Au2ZnSnS3Te (Cm)

This crystal was built from Ag2CdSnS3Te (Cm) by replacing Ag by Au, then replacing Cd by Zn.

Structure relaxed by r2SCAN in our DFT code. Relaxed separately: PBEsol (our DFT code), the machine-learned potential PET-MAD-S 1.6 and BEEF-vdW (VASP).

Computing times, on virtual CPUs of a shared AMD EPYC server
Method | k-points | One run
r2SCAN (our DFT code) | 7×7×6 | 3.7 min on 1 CPU
PBEsol (our DFT code) | 7×7×6 | 2.4 min on 1 CPU
BEEF-vdW (VASP) | 7×7×6 | not given
r2SCAN+SOC (our DFT code) | 7×7×6 | 6.4 min on 4 CPUs
HSE06 (VASP) | 6×6×6 | not given
PET-MAD-S 1.6 | n/a | under 1 s on 1 CPU
One run is the wall time to compute the 8-atom cell from scratch, at fixed geometry with those k-points, plus any analysis of its bands, orbitals and charges, which differs between methods. HSE06 (VASP) takes its exact exchange from every second k-point along each axis.

The formation energy's elemental references include the S8 molecule. BEEF-vdW is a GGA with nonlocal correlation for dispersion forces, fitted with surface chemistry in mind. The density of states is a broadened average over interpolated bands, and can be 20% or more from the value at the Fermi level itself.

data_Au2ZnSnS3Te
_symmetry_space_group_name_H-M 'Cm'
_symmetry_Int_Tables_number 8
_cell_length_a 8.226
_cell_length_b 7.889
_cell_length_c 7.407
_cell_angle_alpha 90
_cell_angle_beta 123.57
_cell_angle_gamma 90
loop_
_atom_site_label
_atom_site_fract_x
_atom_site_fract_y
_atom_site_fract_z
S1 0.8766 0 0.685
S2 0.3788 0.259 0.2513
Au1 0.4236 0.3114 0.9699
Zn1 0.0219 0 0.4736
Sn1 0.5158 0 0.4718
Te1 0.3997 0 0.7597

At 0 K, r2SCAN finds it unstable, with imaginary vibration at the zone centre (down to 29i cm⁻¹).

Property | Method and value
Formation energy (eV/atom) | r2SCAN gives −0.281, PBEsol gives −0.201, PET-MAD-S 1.6 gives −0.306
Volume per atom (Å³) | r2SCAN gives 25.03, PBEsol gives 23.89, PET-MAD-S 1.6 gives 24.69, BEEF-vdW gives 26.71
Bulk modulus (GPa) | PET-MAD-S 1.6 gives 45
Density of states at E_F (states/eV per atom) | r2SCAN gives 0.10, PBEsol gives 0.20, BEEF-vdW gives 0.22
Highest phonon at Γ (cm⁻¹) | r2SCAN gives 339, PBEsol gives 325, PET-MAD-S 1.6 gives 332

It has no band gap in r2SCAN.